Relaxed structures: FeCo2

The outermost plane of Co on both faces of a (0001) film of FeCo2 was replaced by Pd, Ir or Pt. The film has 6 atoms in its cell. They relaxed, at the in-plane lattice that an earlier step gave it.

A (0001) film of FeCo2, about 12 Å thick ({111} on the underlying cubic axes), spin-polarized, relaxed in PBEsol (VASP):
6
Lattice="2.4657 0 0 -1.2328 2.1353 0 0 0 23.1755" pbc="T T F"
Co 1.233 0.712 6.555
Fe 0 0 8.559
Co 0 1.424 10.595
Co 1.233 0.712 12.58
Fe 0 0 14.616
Co 0 1.424 16.62

A (0001) film of FeCo2, about 12 Å thick ({111} on the underlying cubic axes), with Pd for the outermost Co, spin-polarized, relaxed in PBEsol (VASP):
6
Lattice="2.4657 0 0 -1.2328 2.1353 0 0 0 23.065" pbc="T T F"
Pd 1.233 0.712 6.263
Fe 0 0 8.476
Co 0 1.424 10.551
Co 1.233 0.712 12.514
Fe 0 0 14.589
Pd 0 1.424 16.802

A (0001) film of FeCo2, about 12 Å thick ({111} on the underlying cubic axes), with Ir for the outermost Co, spin-polarized, relaxed in PBEsol (VASP):
6
Lattice="2.4657 0 0 -1.2328 2.1353 0 0 0 23.065" pbc="T T F"
Ir 1.233 0.712 6.374
Fe 0 0 8.498
Co 0 1.424 10.55
Co 1.233 0.712 12.515
Fe 0 0 14.567
Ir 0 1.424 16.691

A (0001) film of FeCo2, about 12 Å thick ({111} on the underlying cubic axes), with Pt for the outermost Co, spin-polarized, relaxed in PBEsol (VASP):
6
Lattice="2.4657 0 0 -1.2328 2.1353 0 0 0 23.065" pbc="T T F"
Pt 1.233 0.712 6.22
Fe 0 0 8.474
Co 0 1.424 10.552
Co 1.233 0.712 12.513
Fe 0 0 14.591
Pt 0 1.424 16.845
